Computed properties of BaBi2O6 (C2/c)

BaBi2O6 was derived from BaAs2O6 (C2/c) by replacing As by Bi.

How was it computed?
Structure relaxed by r2SCAN in the program VASP. Also run on that structure: the hybrid HSE06 (VASP).

Computing times, on virtual CPUs of a shared Intel Xeon server
Method | k-points | One run
r2SCAN (VASP) | 4×4×6 | not given
r2SCAN (GPAW) | 4×4×6 | 96 min on 8 CPUs
rSCAN (VASP) | 4×4×6 | not given
r2SCAN0 (VASP) | 2×2×3 | not given
HSE06 (VASP) | 2×2×3 | not given
One run is the wall time to compute the 18-atom cell from scratch, at fixed geometry with those k-points, plus any analysis of its bands, orbitals and charges, which differs between methods.

An atom moved by 0.9 Å as the cell relaxed, so its bonds may not be those that it was built with. To within 0.02 Å, the relaxed crystal has the higher symmetry Fddd. In a test of crystals so near a higher symmetry, about one in twenty had stopped over 1 meV per atom short of its minimum. Spin-orbit coupling is left out of the properties listed below, though the crystal holds Bi.

What does the calculation predict?
Property | r2SCAN | HSE06
Band gap (eV) | 1.56 | 2.46
Formation energy (eV/atom) | −1.505 | n/a
Volume per atom (Å³) | 17.43 | n/a
Harmonic-mean electron mass (m_e) | 0.456 | n/a

In r2SCAN the gap is direct; the valence edge is mainly O p; the conduction edge is mainly O p and Bi s. r2SCAN0 typically makes a semiconductor's gap 0.7 eV too wide. The hybrid r2SCAN0 in the program VASP disagrees on the band gap, giving 3.39 eV.

What has been measured?
A sample of this composition has been made, with a cell that fits P-31m (Spooner et al., 2021).

What is known of its stability?
At 0 K, the machine-learned potential SevenNet-0 finds no imaginary vibration in a supercell of 36 atoms.

Where are the atoms?
The crystal is monoclinic (C2/c). Its primitive cell in POSCAR format:
BaBi2O6
1.0
-2.7829 -9.6684 -2.9715
-2.7829 9.6684 -2.9715
5.6912 0 0.248
O Bi Ba
12 4 2
Direct
0.0168 0.5709 0.8257
0.9832 0.4291 0.1743
0.4291 0.9832 0.6743
0.5709 0.0168 0.3257
0.745 0.6906 0.6735
0.255 0.3094 0.3265
0.3094 0.255 0.8265
0.6906 0.745 0.1735
0.7937 0.5437 0.0866
0.2063 0.4563 0.9134
0.4563 0.2063 0.4134
0.5437 0.7937 0.5866
0.4597 0.5403 0.25
0.5403 0.4597 0.75
0.2904 0.7096 0.25
0.7096 0.2904 0.75
0.8749 0.1251 0.25
0.1251 0.8749 0.75